Relaxed structures: BaCuAlSi2

In BaCuAlSi2, one Si atom in 10 was replaced by Zn, As or Sn. All runs used one cell of 25 atoms, in which the atoms and the lattice relaxed.

BaCuAlSi2 (I-4m2), relaxed in PBEsol (our DFT code):
{"group": "I-4m2", "cell": {"a": 4.339, "c": 10.202}, "sites": [["Al", "2d", 0, 0.5, 0.75], ["Ba", "2a", 0, 0, 0], ["Cu", "2c", 0, 0.5, 0.25], ["Si", "4e", 0, 0, 0.3785]]}

BaCuAlSi2 (I-4m2), relaxed in HSE06 (our DFT code):
{"group": "I-4m2", "cell": {"a": 4.396, "c": 10.273}, "sites": [["Al", "2d", 0, 0.5, 0.75], ["Ba", "2a", 0, 0, 0], ["Cu", "2c", 0, 0.5, 0.25], ["Si", "4e", 0, 0, 0.3798]]}

BaCuAlSi2 (I-4m2), relaxed in HSE12 (our DFT code):
{"group": "I-4m2", "cell": {"a": 4.394, "c": 10.264}, "sites": [["Al", "2d", 0, 0.5, 0.75], ["Ba", "2a", 0, 0, 0], ["Cu", "2c", 0, 0.5, 0.25], ["Si", "4e", 0, 0, 0.3801]]}

BaCuAlSi2 (I-4m2), relaxed in optB88-vdW (CP2K):
{"group": "I-4m2", "cell": {"a": 4.436, "c": 10.38}, "sites": [["Al", "2d", 0, 0.5, 0.75], ["Ba", "2a", 0, 0, 0], ["Cu", "2c", 0, 0.5, 0.25], ["Si", "4e", 0, 0, 0.3777]]}

Zn substituting for Si in BaCuAlSi2 (I-4m2), 1 in 10, relaxed in r2SCAN (our DFT code):
25
Lattice="6.5347 2.1785 -5.2401 6.5347 2.1785 5.2401 2.186 -6.5586 -5.2401" pbc="T T T"
Ba 8.707 -4.383 -10.463
Cu 6.512 -4.372 -7.818
Al 8.664 -2.144 -7.838
Si 8.712 -4.347 -6.527
Ba 10.921 -2.195 -5.301
Ba 6.539 -2.192 -5.166
Si 8.738 -4.372 -3.975
Si 4.34 -0.012 -3.975
Si 13.074 -0.014 -3.953
Si 4.351 -4.369 -3.932
Si 8.728 -0.016 -3.932
Cu 4.174 -2.169 -2.714
Cu 8.905 -2.215 -2.714
Al 6.571 -4.414 -2.613
Al 10.95 -0.062 -2.598
Al 6.508 0.029 -2.613
Cu 8.714 2.176 -2.615
Zn 6.539 -2.192 -1.329
Si 10.902 2.141 -1.287
Si 2.198 -2.162 -1.24
Si 10.881 -2.222 -1.24
Ba 8.693 -0.012 -0.061
Ba 4.371 -0.002 0.017
Al 8.714 2.176 2.623
Cu 6.567 -0.012 2.662

Zn substituting for Si in BaCuAlSi2 (I-4m2), 1 in 10, relaxed in PBEsol (our DFT code):
25
Lattice="6.4607 2.1521 -5.1897 6.4607 2.1521 5.1897 2.1594 -6.4741 -5.1897" pbc="T T T"
Cu 6.435 -4.324 -7.754
Al 8.575 -2.122 -7.768
Si 8.612 -4.307 -6.463
Ba 10.783 -2.167 -5.239
Ba 6.456 2.144 -5.168
Ba 6.464 -2.163 -5.139
Si 4.306 -4.312 -3.902
Si 4.294 -0.004 -3.949
Si 8.622 -0.013 -3.902
Si 12.925 -0.011 -3.929
Cu 8.748 -2.187 -2.672
Cu 4.18 -2.138 -2.672
Al 6.497 -4.324 -2.585
Al 10.814 -0.051 -2.579
Al 6.432 -0.002 -2.585
Cu 8.615 2.15 -2.59
Zn 6.464 -2.163 -1.279
Si 10.777 2.133 -1.273
Si 10.751 -2.188 -1.226
Si 2.178 -2.138 -1.226
Ba 4.313 0.005 0.022
Ba 8.606 -0.006 -0.05
Si 6.475 2.153 1.241
Cu 6.493 -0.002 2.625
Al 8.615 2.15 2.596

Zn substituting for Si in BaCuAlSi2 (I-4m2), 1 in 10, relaxed in HSE06 (our DFT code):
25
Lattice="6.5425 2.1911 -5.2189 6.5425 2.1911 5.2189 2.1896 -6.5998 -5.2189" pbc="T T T"
Cu 6.518 -4.395 -7.781
Al 8.673 -2.161 -7.799
Si 8.72 -4.37 -6.477
Ba 10.938 -2.218 -5.28
Ba 6.528 2.182 -5.204
Ba 6.548 -2.207 -5.138
Si 8.749 -4.402 -3.977
Si 4.347 -0.012 -3.977
Si 4.35 -4.399 -3.939
Si 8.746 -0.015 -3.939
Si 13.09 -0.016 -3.941
Cu 4.179 -2.189 -2.72
Cu 8.916 -2.225 -2.72
Al 6.573 -4.46 -2.612
Al 10.965 -0.061 -2.58
Al 6.522 0.046 -2.612
Cu 8.724 2.188 -2.603
Zn 6.548 -2.207 -1.312
Si 10.918 2.148 -1.258
Si 2.218 -2.176 -1.211
Si 10.878 -2.238 -1.211
Ba 8.7 -0.004 -0.061
Ba 4.378 0.003 0.015
Al 8.724 2.188 2.615
Cu 6.577 -0.019 2.657

Zn substituting for Si in BaCuAlSi2 (I-4m2), 1 in 10, relaxed in optB88-vdW (CP2K):
25
Lattice="6.5935 2.2066 -5.2856 6.5935 2.2066 5.2856 2.2032 -6.6358 -5.2856" pbc="T T T"
Cu 6.569 -4.426 -7.882
Al 8.746 -2.175 -7.905
Si 8.789 -4.397 -6.584
Ba 11.017 -2.219 -5.336
Ba 15.374 -2.226 -5.275
Ba 6.597 -2.216 -5.221
Si 4.385 -4.425 -3.974
Si 8.811 -4.421 -4.003
Si 4.383 -0.012 -4.003
Si 8.809 -0.007 -3.974
Si 13.19 -0.01 -3.975
Cu 4.249 -2.205 -2.733
Cu 8.944 -2.227 -2.733
Al 6.617 -4.466 -2.639
Al 11.041 -0.051 -2.619
Al 6.576 0.034 -2.639
Cu 8.792 2.205 -2.641
Si 2.229 -2.189 -1.26
Zn 6.597 -2.216 -1.336
Si 10.965 -2.244 -1.26
Si 10.998 2.171 -1.298
Ba 4.413 0 0.01
Ba 8.77 -0.007 -0.05
Al 8.792 2.205 2.644
Cu 6.625 -0.007 2.689

As substituting for Si in BaCuAlSi2 (I-4m2), 1 in 10, relaxed in r2SCAN (our DFT code):
25
Lattice="6.4879 2.146 -5.446 6.4879 2.146 5.446 2.1607 -6.432 -5.446" pbc="T T T"
Cu 6.542 -4.388 -8.02
Al 8.712 -2.136 -8.04
Ba 10.917 -1.998 -5.452
Ba 6.487 -2.142 -5.417
Si 4.311 -4.354 -4.148
Si 4.265 0.001 -4.144
Si 8.663 0.069 -4.148
Si 12.975 0.004 -3.679
Al 6.5 -4.415 -2.874
Cu 4.059 -2.172 -2.899
Cu 8.914 -2.113 -2.899
Al 6.474 0.13 -2.874
Cu 8.65 2.147 -2.713
Al 10.749 -0.003 -2.594
As 6.487 -2.142 -1.781
Si 10.868 -2.19 -1.271
Si 2.105 -2.094 -1.271
Si 6.558 2.138 -1.269
Si 10.743 2.155 -1.269
Ba 8.514 -4.164 -0.022
Ba 4.46 -0.121 -0.022
Ba 8.545 -0.14 -0.006
Si 6.548 2.146 1.302
Al 8.65 2.147 2.733
Cu 6.432 0.103 2.872

As substituting for Si in BaCuAlSi2 (I-4m2), 1 in 10, relaxed in PBEsol (our DFT code):
25
Lattice="6.4311 2.1309 -5.3399 6.4311 2.1309 5.3399 2.1422 -6.3882 -5.3399" pbc="T T T"
Cu 6.474 -4.344 -7.896
Al 8.639 -2.125 -7.91
Ba 6.43 -2.128 -5.319
Ba 10.794 -2.021 -5.343
Si 4.279 -4.312 -4.078
Si 4.239 -0.004 -4.068
Si 8.582 0.056 -4.078
Si 12.861 0.003 -3.687
Al 6.441 -4.376 -2.794
Cu 4.079 -2.156 -2.814
Cu 8.782 -2.101 -2.814
Al 6.42 0.12 -2.794
Cu 8.575 2.131 -2.662
Al 10.653 -0.001 -2.571
As 6.43 -2.128 -1.638
Si 10.765 -2.164 -1.247
Si 2.095 -2.092 -1.247
Si 6.487 2.128 -1.237
Si 10.663 2.135 -1.237
Ba 8.474 -4.166 -0.02
Ba 4.386 -0.091 -0.02
Ba 8.497 -0.105 -0.003
Si 6.479 2.135 1.272
Al 8.575 2.131 2.679
Cu 6.387 0.088 2.784

As substituting for Si in BaCuAlSi2 (I-4m2), 1 in 10, relaxed in HSE06 (our DFT code):
25
Lattice="6.5011 2.1537 -5.4152 6.5011 2.1537 5.4152 2.1648 -6.4544 -5.4152" pbc="T T T"
Cu 6.536 -4.381 -7.977
Al 8.703 -2.148 -7.993
Ba 6.5 -2.15 -5.392
Ba 10.927 -2.017 -5.422
Si 4.315 -4.365 -4.141
Si 4.276 0.008 -4.146
Si 8.684 0.066 -4.141
Si 13.001 0.004 -3.715
Al 6.51 -4.403 -2.862
Cu 4.121 -2.173 -2.878
Cu 8.879 -2.127 -2.878
Al 6.489 0.103 -2.862
Cu 8.668 2.154 -2.694
Al 10.798 0.002 -2.578
As 6.5 -2.15 -1.722
Si 10.875 -2.195 -1.24
Si 2.124 -2.105 -1.24
Si 6.565 2.138 -1.244
Si 10.771 2.171 -1.244
Ba 8.543 -4.19 -0.017
Ba 4.457 -0.11 -0.017
Ba 8.574 -0.129 -0.007
Si 6.559 2.147 1.269
Al 8.668 2.154 2.719
Cu 6.463 0.082 2.853

As substituting for Si in BaCuAlSi2 (I-4m2), 1 in 10, relaxed in optB88-vdW (CP2K):
25
Lattice="6.5818 2.1769 -5.4465 6.5818 2.1769 5.4465 2.1934 -6.5293 -5.4465" pbc="T T T"
Cu 6.625 -4.432 -8.04
Al 8.816 -2.17 -8.049
Ba 11.058 -2.066 -5.455
Ba 6.581 -2.176 -5.412
Si 4.37 -4.411 -4.14
Si 4.336 0 -4.134
Si 8.793 0.059 -4.14
Si 13.163 0.001 -3.725
Al 6.589 -4.472 -2.869
Cu 4.135 -2.214 -2.895
Cu 9.028 -2.138 -2.895
Al 6.574 0.12 -2.869
Cu 8.776 2.177 -2.718
Al 10.929 -0.005 -2.602
As 6.581 -2.176 -1.712
Si 11.016 -2.218 -1.275
Si 2.147 -2.134 -1.275
Si 6.641 2.17 -1.278
Si 10.911 2.185 -1.278
Ba 8.671 -4.25 -0.022
Ba 4.492 -0.102 -0.022
Ba 8.687 -0.109 -0.009
Si 6.634 2.177 1.313
Al 8.776 2.177 2.735
Cu 6.538 0.08 2.853

Sn substituting for Si in BaCuAlSi2 (I-4m2), 1 in 10, relaxed in r2SCAN (our DFT code):
25
Lattice="6.6242 2.2077 -5.2167 6.6242 2.2077 5.2167 2.2105 -6.6305 -5.2167" pbc="T T T"
Cu 6.686 -4.424 -7.789
Al 8.838 -2.18 -7.793
Si 8.856 -4.354 -6.45
Ba 11.048 -2.216 -5.225
Ba 6.626 -2.212 -5.12
Si 4.401 -4.437 -3.949
Si 4.405 -0.006 -3.938
Si 8.85 0.013 -3.949
Si 13.25 -0.004 -3.828
Al 6.615 -4.646 -2.669
Cu 4.149 -2.23 -2.681
Cu 9.103 -2.194 -2.681
Al 6.636 0.222 -2.669
Al 11.038 -0.037 -2.576
Cu 8.833 2.207 -2.611
Sn 6.626 -2.212 -1.382
Si 2.141 -2.19 -1.254
Si 11.11 -2.234 -1.254
Si 11.02 2.137 -1.233
Ba 8.836 -4.411 -0.034
Ba 4.415 -0.013 -0.034
Ba 8.827 -0.001 -0.009
Si 6.636 2.212 1.279
Cu 6.566 0 2.645
Al 8.833 2.207 2.604

Sn substituting for Si in BaCuAlSi2 (I-4m2), 1 in 10, relaxed in PBEsol (our DFT code):
25
Lattice="6.5544 2.1822 -5.1603 6.5544 2.1822 5.1603 2.1874 -6.5545 -5.1603" pbc="T T T"
Cu 6.612 -4.376 -7.708
Al 8.748 -2.158 -7.711
Si 8.763 -4.302 -6.367
Ba 10.931 -2.191 -5.167
Ba 6.556 -2.187 -5.067
Si 4.354 -4.386 -3.913
Si 8.752 -4.365 -3.893
Si 4.36 -0.009 -3.893
Si 8.758 0.012 -3.913
Si 13.11 -0.005 -3.795
Cu 4.117 -2.205 -2.654
Cu 8.995 -2.168 -2.654
Al 6.542 -4.598 -2.643
Al 10.918 -0.034 -2.551
Al 6.57 0.224 -2.643
Cu 8.739 2.181 -2.581
Sn 6.556 -2.187 -1.371
Si 2.117 -2.166 -1.234
Si 10.995 -2.208 -1.234
Si 10.903 2.111 -1.207
Ba 8.743 -4.363 -0.036
Ba 4.368 -0.011 -0.036
Ba 8.735 0 -0.007
Cu 6.5 0.002 2.613
Al 8.739 2.181 2.579

Sn substituting for Si in BaCuAlSi2 (I-4m2), 1 in 10, relaxed in HSE06 (our DFT code):
25
Lattice="6.6327 2.2158 -5.1946 6.6327 2.2158 5.1946 2.2123 -6.6515 -5.1946" pbc="T T T"
Cu 6.678 -4.435 -7.758
Al 8.848 -2.195 -7.76
Si 8.864 -4.377 -6.411
Ba 11.056 -2.226 -5.198
Ba 6.634 -2.218 -5.11
Si 4.406 -4.449 -3.953
Si 8.861 0.012 -3.953
Si 4.413 -0.002 -3.941
Si 13.266 -0.002 -3.83
Al 6.622 -4.636 -2.657
Cu 4.196 -2.233 -2.666
Cu 9.071 -2.204 -2.666
Al 6.645 0.199 -2.657
Al 11.052 -0.026 -2.566
Cu 8.844 2.215 -2.598
Sn 6.634 -2.218 -1.345
Si 2.155 -2.2 -1.235
Si 11.112 -2.237 -1.235
Si 11.036 2.156 -1.216
Ba 8.851 -4.431 -0.029
Ba 4.416 -0.006 -0.029
Ba 8.843 0.005 -0.003
Si 6.642 2.217 1.254
Cu 6.589 -0.002 2.631
Al 8.844 2.215 2.596

Sn substituting for Si in BaCuAlSi2 (I-4m2), 1 in 10, relaxed in HSE12 (our DFT code):
25
Lattice="6.629 2.216 -5.1893 6.629 2.216 5.1893 2.2106 -6.651 -5.1893" pbc="T T T"
Cu 6.671 -4.433 -7.75
Al 8.842 -2.196 -7.752
Si 8.858 -4.379 -6.404
Ba 11.049 -2.226 -5.192
Ba 6.63 -2.218 -5.106
Si 4.404 -4.448 -3.952
Si 8.855 0.012 -3.952
Si 4.411 0 -3.941
Si 13.259 -0.002 -3.831
Al 6.618 -4.629 -2.654
Cu 4.2 -2.231 -2.662
Cu 9.059 -2.204 -2.662
Al 6.641 0.194 -2.654
Al 11.046 -0.024 -2.563
Cu 8.839 2.216 -2.595
Sn 6.63 -2.218 -1.337
Si 2.156 -2.2 -1.232
Si 11.103 -2.235 -1.232
Si 11.03 2.159 -1.214
Ba 8.846 -4.431 -0.027
Ba 4.413 -0.004 -0.027
Ba 8.839 0.006 -0.002
Si 6.638 2.215 1.248
Cu 6.588 -0.002 2.628
Al 8.839 2.216 2.594

Sn substituting for Si in BaCuAlSi2 (I-4m2), 1 in 10, relaxed in optB88-vdW (CP2K):
25
Lattice="6.7053 2.233 -5.257 6.7053 2.233 5.257 2.2385 -6.709 -5.257" pbc="T T T"
Cu 6.762 -4.477 -7.848
Al 8.947 -2.211 -7.848
Si 8.964 -4.408 -6.502
Ba 11.187 -2.248 -5.265
Ba 6.707 -2.239 -5.164
Si 4.453 -4.491 -3.979
Si 4.46 -0.003 -3.965
Si 8.962 0.013 -3.979
Si 13.413 -0.006 -3.831
Al 6.694 -4.705 -2.694
Cu 4.207 -2.258 -2.712
Cu 9.207 -2.22 -2.712
Al 6.721 0.227 -2.694
Al 11.173 -0.034 -2.591
Cu 8.941 2.232 -2.635
Sn 6.707 -2.239 -1.386
Si 11.245 -2.262 -1.268
Si 2.17 -2.216 -1.268
Si 11.155 2.163 -1.245
Ba 8.95 -4.463 -0.036
Ba 4.465 -0.015 -0.036
Ba 8.933 0.003 -0.008
Si 6.716 2.234 1.292
Al 8.941 2.232 2.621
Cu 6.652 -0.001 2.666
